Pr3Mn9Ga2Ge3 (Pm)

The starting structure is that of Ho3Rh9Sn3Si2 (P-62m), with Ho replaced by Pr, Rh replaced by Mn, Sn replaced by Ge, and Si replaced by Ga.

Method
VASP relaxed the atoms and the lattice in PBE, with PBE PAW potentials (Mn_pv, Ga_d, Ge_d, Pr_3), a 520 eV cutoff, Gaussian smearing of 0.1 eV and 3×3×8 k-points along the computed cell's own vectors. The spins are collinear and spin–orbit coupling is left out, so no moment has an orbital part. An atom's moment is the part within a sphere round it, so the atoms' moments needn't add up to the cell's. In a test, such moments on V to Ni lay typically 0.2 to 0.4 μB from measured ordered moments. In a test, a search of spin orders like the one below ended with antiparallel spins for three in four known antiferromagnets, and with parallel ones for seven in eight ferromagnets.

Computing times, on virtual CPUs of a shared Intel Xeon server
Method | k-points | Work | Runs | Total CPU time
PBE (VASP) | 3×3×8 | 1 cell of 17 atoms, relaxed | 11 | 11 h
A total includes any relaxation, mostly from another method's geometry, and further runs for band edges, spin states, other properties or references, whose cells and meshes can differ.

The relaxed crystal lies within 0.1 Å of the higher symmetry Amm2. In a test of crystals so near a higher symmetry, about one in twenty had stopped over 1 meV per atom short of its minimum. The 4f electrons of Pr are frozen in the core, as in Pr³⁺, so no computed moment includes theirs. By Hund's rules the free ion has 3.2 μB, from spin and orbit together, and a crystal's field can lower that. The PBE formation energy is against the pure elements, each relaxed by the same method, and has no fitted corrections. In a test on known compounds, such values lay typically 0.05 eV per atom from measured enthalpies, and over 0.18 in one case of ten. It doesn't show whether the crystal is stable against other compounds.

Structure
The crystal is monoclinic, Pm (No. 6), with a = 9.661 Å, b = 3.651 Å, c = 9.692 Å, β = 119.7°. These and the sites are of the conventional cell, and the computed one has 17 atoms.

Element | Site | Position | Spin moment in PBE, without the 4f electrons of Pr (μB)
Mn | 1a | 0.1628, 0, 0.7044 | 3.09
Mn | 1a | 0.5466, 0, 0.8423 | 3.14
Mn | 1a | 0.2959, 0, 0.4562 | −3.21
Mn | 1a | 0.7056, 0, 0.1593 | −3.08
Mn | 1a | 0.8417, 0, 0.5441 | −3.23
Mn | 1a | 0.4560, 0, 0.2938 | 3.19
Mn | 1a | 0.8505, 0, 0.8511 | 2.70
Mn | 1a | 0.0001, 0, 0.1495 | 2.82
Mn | 1a | 0.1392, 0, 0.0001 | −2.97
Ga | 1b | 0.6653, 1/2, 0.3303 | 0.07
Ga | 1b | 0.3339, 1/2, 0.6669 | −0.06
Ge | 1b | 0.2336, 1/2, 0.2338 | 0.00
Ge | 1b | 0.0004, 1/2, 0.7684 | 0.00
Ge | 1b | 0.7736, 1/2, 0.0021 | −0.06
Pr | 1b | 0.6101, 1/2, 0.6105 | −0.04
Pr | 1b | 0.9990, 1/2, 0.3904 | 0.03
Pr | 1b | 0.3857, 1/2, 0.9968 | −0.05

Results
Property | Method and value
Net spin moment of the 17-atom cell, without the 4f electrons of Pr | PBE gives 2.35 μB
Formation energy | PBE gives 0.011 eV/atom
Volume | PBE gives 17.46 Å³ per atom

In PBE the state given has antiparallel spins that don't cancel, and no gap or one of under 0.1 eV. Its spins started with sizes of 4 μB on Mn. The crystal was first relaxed from a start with parallel spins, and two other patterns of signs were then tried at that geometry. The lower lay 13 meV per atom of Mn below the first state, so it was relaxed in its turn and is the one given. The first had parallel spins, with a net moment of 22.50 μB for this cell. An order that wasn't tried may lie lower. The relaxation kept the symmetry of the atoms and their starting spins. Any distortions of under 0.02 Å were then averaged out. The crystal started in the space group P-62m and ended in Pm. That change may belong to this one state at 0 K, and need not be seen in a sample.